Computed properties of Ba2SrZr2SnO9 (P-3m1)

This crystal was derived from Ba3Zr2PbO9 (P-3m1) by replacing 33.3% of the Ba by Sr in an ordered pattern, then replacing Pb by Sn.

Method
HSE06: hybrid DFT (VASP), gave the structure
r2SCAN: meta-GGA DFT (VASP), relaxed for itself
SevenNet-0: machine-learned potential, relaxed for itself

Computing times, on virtual CPUs of a shared Intel Xeon server
Method | k-points | One run
HSE06 (VASP) | 3×3×2 | 10 min on 16 CPUs
r2SCAN (VASP) | 5×5×4 | 4.3 min on 2 CPUs
SCAN (VASP) | 5×5×4 | 12 min on 1 CPU
mTASK (VASP) | 5×5×4 | 12 min on 1 CPU
HSEsol (VASP) | 3×3×2 | 6.1 min on 16 CPUs
G0W0@r2SCAN (VASP) | 3×3×2 | 16 min on 16 CPUs
evGW@r2SCAN (VASP) | 2×2×2 | 11 min on 16 CPUs
G0W0+BSE (VASP) | 5×5×3 | 20 min on 16 CPUs
SevenNet-0 | n/a | under 1 s on 1 CPU
One run is the wall time to compute the 15-atom cell from scratch, at fixed geometry with those k-points, plus any analysis of its bands, orbitals and charges, which differs between methods. Semilocal runs correct the energies, forces and stresses of HSE06 (VASP) for a coarse k-mesh, and a single run's time leaves them out. The time of a method with +BSE in its name includes its semilocal bands and screening, but not the run whose gap it borrows.

The HSE06 k-mesh is coarse, which can put its gap about 0.05 eV off.

Structure
{"space_group": "P-3m1 (No. 164)", "abc_angstrom": [5.867, 5.867, 7.188], "angles": [90, 90, 120], "sites": [["O", "3e", 0, 0.5, 0], ["O", "6i", 0.3284, 0.1642, 0.3319], ["Zr", "2d", 0.6667, 0.3333, 0.168], ["Sr", "1a", 0, 0, 0], ["Ba", "2d", 0.3333, 0.6667, 0.3322], ["Sn", "1b", 0, 0, 0.5]]}

Properties
Property | Method and value
Band gap (eV) | HSE06 gives 5.53, r2SCAN gives 4.44
Formation energy (eV/atom) | HSE06 gives −3.087, r2SCAN gives −3.270, SevenNet-0 gives −2.931
Volume per atom (Å³) | HSE06 gives 14.29, r2SCAN gives 14.41, SevenNet-0 gives 14.92
Bulk modulus (GPa) | SevenNet-0 gives 149
Harmonic-mean electron mass (m_e) | HSE06 gives 0.739, r2SCAN gives 0.804

In HSE06 the gap is indirect; the valence edge is mainly O p; the conduction edge is mainly Zr d. evGW@r2SCAN tends to overestimate gaps. The self-consistent evGW@r2SCAN in the program VASP gives a band gap of 6.25 eV. Excitons were added by the Bethe-Salpeter equation (G0W0+BSE, in VASP), on r2SCAN bands moved rigidly to the gap of G0W0@r2SCAN. In tests, such excitons' binding energies lay 10 to 90% above those of published calculations. The ions are held still. In a polar crystal their screening weakens the real binding, at times severalfold if it is well under 1 eV. The equation's k-mesh and limited bands can put its refractive index 5% off, or 10% near the absorption edge. Too narrow a borrowed gap puts the excitons too low by as much, and an index too high. In G0W0+BSE, the lowest direct exciton's binding energy is 0.79 eV, the lowest bright exciton's energy is 5.25 eV and the mean refractive index at 589 nm is 2.07. The binding energy counts from the smallest direct gap, and that exciton is dark or weak.

Stability
At 0 K, SevenNet-0 finds it unstable, with imaginary vibration at the zone centre (down to 78i cm⁻¹).